Computed properties of Ba4AsP (P4/mmm)

The starting structure is a calculated one from the Alexandria database (agm005789539).

Method
Structure relaxed by r2SCAN in our DFT code. Also run on that structure: the hybrid HSE06 (our DFT code). Relaxed separately: PBEsol (our DFT code) and the machine-learned potential MACE-MPA-0.

Computing times, on virtual CPUs of a shared AMD EPYC server
Method | k-points | One run
r2SCAN (our DFT code) | 7×7×5 | 40 s on 1 CPU
r2SCAN (VASP) | 7×7×5 | not given
PBEsol (our DFT code) | 7×7×5 | 22 s on 1 CPU
MS-PBEl (VASP) | 7×7×5 | not given
r2SCAN+D3(BJ) (our DFT code) | 7×7×5 | 22 s on 1 CPU
HSE06 (our DFT code) | 7×7×5 | 43 s on 6 CPUs
MACE-MPA-0 | n/a | under 1 s on 1 CPU
One run is the wall time to compute the 6-atom cell from scratch, at fixed geometry with those k-points, plus any analysis of its bands, orbitals and charges, which differs between methods.

The formation energy's elemental references include orthorhombic P. HSE06 tends to make a metal's bands too wide and its moments too large, so a GGA is often nearer to measurement. The density of states is a broadened average over interpolated bands, and can be 20% or more from the value at the Fermi level itself.

Structure
The crystal is tetragonal, P4/mmm (No. 123), with a = 5.496 Å, c = 7.750 Å. Its sites are P 1d (1/2, 1/2, 1/2); As 1a (0, 0, 0); Ba 4i (0, 1/2, 0.256).

Properties
Property | r2SCAN | HSE06 | PBEsol | MACE-MPA-0
Formation energy (eV/atom) | −1.065 | n/a | −0.891 | −0.822
Volume per atom (Å³) | 39.01 | n/a | 37.04 | 39.36
Bulk modulus (GPa) | n/a | n/a | 31 | 28
Density of states at E_F (states/eV per atom) | 0.61 | 0.48 | 0.81 | n/a
Shear modulus (GPa) | n/a | n/a | 10 | 9
Debye temperature from elasticity (K) | n/a | n/a | 146 | 135
Highest phonon at Γ (cm⁻¹) | n/a | n/a | 198 | 157

It has no band gap in r2SCAN, and the states at the Fermi level are mainly Ba d. It has none in HSE06 either.

Stability
At 0 K, PBEsol finds no imaginary vibration at the zone centre.